Relaxed structures: TaVO5

Hydrostatic pressure was applied to TaVO5. The atoms and the lattice relaxed at each pressure.

TaVO5 (Cmmm), at 1.5 GPa, relaxed in r2SCAN:
{"group": "Cmmm", "cell": {"a": 7.267, "b": 9.095, "c": 7.166}, "sites": [["O", "2a", 0, 0, 0], ["O", "2c", 0, 0.5, 0.5], ["O", "4e", 0.25, 0.25, 0], ["O", "4f", 0.25, 0.25, 0.5], ["O", "8n", 0, 0.2633, 0.2569], ["Ta", "4i", 0, 0.203, 0], ["V", "4j", 0, 0.3051, 0.5]]}

TaVO5 (Cmmm), at 1.5 GPa, relaxed in PBEsol:
{"group": "Cmmm", "cell": {"a": 7.261, "b": 9.114, "c": 7.158}, "sites": [["O", "2a", 0, 0, 0], ["O", "2c", 0, 0.5, 0.5], ["O", "4e", 0.25, 0.25, 0], ["O", "4f", 0.25, 0.25, 0.5], ["O", "8n", 0, 0.2638, 0.2566], ["Ta", "4i", 0, 0.2026, 0], ["V", "4j", 0, 0.3055, 0.5]]}

TaVO5 (Cmmm), at 3 GPa, relaxed in r2SCAN:
{"group": "Cmmm", "cell": {"a": 7.257, "b": 9.028, "c": 7.155}, "sites": [["O", "2a", 0, 0, 0], ["O", "2c", 0, 0.5, 0.5], ["O", "4e", 0.25, 0.25, 0], ["O", "4f", 0.25, 0.25, 0.5], ["O", "8n", 0, 0.2645, 0.2567], ["Ta", "4i", 0, 0.2039, 0], ["V", "4j", 0, 0.3047, 0.5]]}

TaVO5 (Cmmm), at 3 GPa, relaxed in PBEsol:
{"group": "Cmmm", "cell": {"a": 7.251, "b": 9.045, "c": 7.147}, "sites": [["O", "2a", 0, 0, 0], ["O", "2c", 0, 0.5, 0.5], ["O", "4e", 0.25, 0.25, 0], ["O", "4f", 0.25, 0.25, 0.5], ["O", "8n", 0, 0.2651, 0.2563], ["Ta", "4i", 0, 0.2034, 0], ["V", "4j", 0, 0.3051, 0.5]]}

TaVO5 (Cmmm), at 4.5 GPa, relaxed in r2SCAN:
{"group": "Cmmm", "cell": {"a": 7.249, "b": 8.96, "c": 7.145}, "sites": [["O", "2a", 0, 0, 0], ["O", "2c", 0, 0.5, 0.5], ["O", "4e", 0.25, 0.25, 0], ["O", "4f", 0.25, 0.25, 0.5], ["O", "8n", 0, 0.266, 0.2563], ["Ta", "4i", 0, 0.2048, 0], ["V", "4j", 0, 0.3043, 0.5]]}

TaVO5 (Cmmm), at 4.5 GPa, relaxed in PBEsol:
{"group": "Cmmm", "cell": {"a": 7.243, "b": 8.973, "c": 7.137}, "sites": [["O", "2a", 0, 0, 0], ["O", "2c", 0, 0.5, 0.5], ["O", "4e", 0.25, 0.25, 0], ["O", "4f", 0.25, 0.25, 0.5], ["O", "8n", 0, 0.267, 0.2558], ["Ta", "4i", 0, 0.2045, 0], ["V", "4j", 0, 0.3046, 0.5]]}

TaVO5 (Cmmm), at 6 GPa, relaxed in r2SCAN:
{"group": "Cmmm", "cell": {"a": 7.242, "b": 8.89, "c": 7.136}, "sites": [["O", "2a", 0, 0, 0], ["O", "2c", 0, 0.5, 0.5], ["O", "4e", 0.25, 0.25, 0], ["O", "4f", 0.25, 0.25, 0.5], ["O", "8n", 0, 0.2679, 0.2559], ["Ta", "4i", 0, 0.2059, 0], ["V", "4j", 0, 0.3038, 0.5]]}

TaVO5 (Cmmm), at 6 GPa, relaxed in PBEsol:
{"group": "Cmmm", "cell": {"a": 7.237, "b": 8.899, "c": 7.127}, "sites": [["O", "2a", 0, 0, 0], ["O", "2c", 0, 0.5, 0.5], ["O", "4e", 0.25, 0.25, 0], ["O", "4f", 0.25, 0.25, 0.5], ["O", "8n", 0, 0.2691, 0.2553], ["Ta", "4i", 0, 0.2056, 0], ["V", "4j", 0, 0.3041, 0.5]]}
